Relaxed structures: IrCo2Al3

In IrCo2Al3, one Ir atom in 4 was replaced by Mn or In. All runs used one cell of 24 atoms, in which the atoms and the lattice relaxed.

IrCo2Al3 (P4/mmm), spin-polarized, relaxed in HSE03 (doubtful):
{"group": "P4/mmm", "cell": {"a": 2.901, "c": 8.734}, "sites": [["Al", "1d", 0.5, 0.5, 0.5], ["Al", "2h", 0.5, 0.5, 0.1795], ["Co", "2g", 0, 0, 0.3379], ["Ir", "1a", 0, 0, 0]]}

Mn substituting for Ir in IrCo2Al3 (P4/mmm), 1 in 4, spin-polarized, relaxed in PBEsol:
{"group": "I4/mmm", "cell": {"a": 5.748, "c": 17.305}, "sites": [["Al", "8f", 0.25, 0.25, 0.25], ["Al", "16m", 0.2471, 0.2471, 0.0892], ["Co", "4e", 0, 0, 0.1701], ["Co", "4e", 0, 0, 0.3312], ["Co", "8g", 0, 0.5, 0.1698], ["Ir", "2b", 0, 0, 0.5], ["Ir", "4c", 0, 0.5, 0], ["Mn", "2a", 0, 0, 0]]}

Mn substituting for Ir in IrCo2Al3 (P4/mmm), 1 in 4, spin-polarized, relaxed in HSE06 (doubtful):
{"group": "I4/mmm", "cell": {"a": 5.798, "c": 17.55}, "sites": [["Al", "8f", 0.25, 0.25, 0.25], ["Al", "16m", 0.2441, 0.2441, 0.4074], ["Co", "4e", 0, 0, 0.1656], ["Co", "4e", 0, 0, 0.3294], ["Co", "8g", 0, 0.5, 0.1689], ["Ir", "2b", 0, 0, 0.5], ["Ir", "4c", 0, 0.5, 0], ["Mn", "2a", 0, 0, 0]]}

Mn substituting for Ir in IrCo2Al3 (P4/mmm), 1 in 4, spin-polarized, relaxed in HSE03 (doubtful):
{"group": "I4/mmm", "cell": {"a": 5.804, "c": 17.562}, "sites": [["Al", "8f", 0.25, 0.25, 0.25], ["Al", "16m", 0.2443, 0.2443, 0.4075], ["Co", "4e", 0, 0, 0.1656], ["Co", "4e", 0, 0, 0.3294], ["Co", "8g", 0, 0.5, 0.1689], ["Ir", "2b", 0, 0, 0.5], ["Ir", "4c", 0, 0.5, 0], ["Mn", "2a", 0, 0, 0]]}

In substituting for Ir in IrCo2Al3 (P4/mmm), 1 in 4, spin-polarized, relaxed in PBEsol:
{"group": "I4/mmm", "cell": {"a": 5.8, "c": 17.668}, "sites": [["Al", "8f", 0.25, 0.25, 0.25], ["Al", "16m", 0.2405, 0.2405, 0.4049], ["Co", "4e", 0, 0, 0.1685], ["Co", "4e", 0, 0, 0.3272], ["Co", "8g", 0, 0.5, 0.1701], ["In", "2a", 0, 0, 0], ["Ir", "2b", 0, 0, 0.5], ["Ir", "4c", 0, 0.5, 0]]}

In substituting for Ir in IrCo2Al3 (P4/mmm), 1 in 4, spin-polarized, relaxed in HSE06 (doubtful):
{"group": "I4/mmm", "cell": {"a": 5.835, "c": 17.767}, "sites": [["Al", "8f", 0.25, 0.25, 0.25], ["Al", "16m", 0.2374, 0.2374, 0.4046], ["Co", "4e", 0, 0, 0.1646], ["Co", "4e", 0, 0, 0.3273], ["Co", "8g", 0, 0.5, 0.1687], ["In", "2a", 0, 0, 0], ["Ir", "2b", 0, 0, 0.5], ["Ir", "4c", 0, 0.5, 0]]}

In substituting for Ir in IrCo2Al3 (P4/mmm), 1 in 4, spin-polarized, relaxed in HSE03 (doubtful):
{"group": "I4/mmm", "cell": {"a": 5.844, "c": 17.753}, "sites": [["Al", "8f", 0.25, 0.25, 0.25], ["Al", "16m", 0.2375, 0.2375, 0.4046], ["Co", "4e", 0, 0, 0.1646], ["Co", "4e", 0, 0, 0.3274], ["Co", "8g", 0, 0.5, 0.1687], ["In", "2a", 0, 0, 0], ["Ir", "2b", 0, 0, 0.5], ["Ir", "4c", 0, 0.5, 0]]}
